Relaxed structures: Co5CuGa4

In Co5CuGa4, every Co atom was replaced by Mn, Ni, Ru or Rh. Each began in the structure of Co5CuGa4, and the atoms and the lattice relaxed within its symmetry.

Co5CuGa4 (P4/mmm), spin-polarized, relaxed in PBEsol (GPAW):
{"group": "P4/mmm", "cell": {"a": 2.855, "c": 14.072}, "sites": [["Co", "1a", 0, 0, 0], ["Co", "2g", 0, 0, 0.2013], ["Co", "2g", 0, 0, 0.4018], ["Cu", "1d", 0.5, 0.5, 0.5], ["Ga", "2h", 0.5, 0.5, 0.1017], ["Ga", "2h", 0.5, 0.5, 0.3062]]}

Ni5CuGa4 (P4/mmm), relaxed in PBEsol (GPAW) (doubtful):
{"group": "P4/mmm", "cell": {"a": 2.905, "c": 13.903}, "sites": [["Cu", "1d", 0.5, 0.5, 0.5], ["Ga", "2h", 0.5, 0.5, 0.1022], ["Ga", "2h", 0.5, 0.5, 0.3076], ["Ni", "1a", 0, 0, 0], ["Ni", "2g", 0, 0, 0.2047], ["Ni", "2g", 0, 0, 0.4026]]}

Rh5CuGa4 (P4/mmm), relaxed in r2SCAN (GPAW):
{"group": "P4/mmm", "cell": {"a": 3.004, "c": 14.93}, "sites": [["Cu", "1d", 0.5, 0.5, 0.5], ["Ga", "2h", 0.5, 0.5, 0.1021], ["Ga", "2h", 0.5, 0.5, 0.3074], ["Rh", "1a", 0, 0, 0], ["Rh", "2g", 0, 0, 0.1992], ["Rh", "2g", 0, 0, 0.3977]]}

Rh5CuGa4 (P4/mmm), held on the lattice of Co5CuGa4, relaxed in PBEsol (GPAW):
{"group": "P4/mmm", "cell": {"a": 2.855, "c": 14.071}, "sites": [["Cu", "1d", 0.5, 0.5, 0.5], ["Ga", "2h", 0.5, 0.5, 0.102], ["Ga", "2h", 0.5, 0.5, 0.3067], ["Rh", "1a", 0, 0, 0], ["Rh", "2g", 0, 0, 0.2009], ["Rh", "2g", 0, 0, 0.401]]}
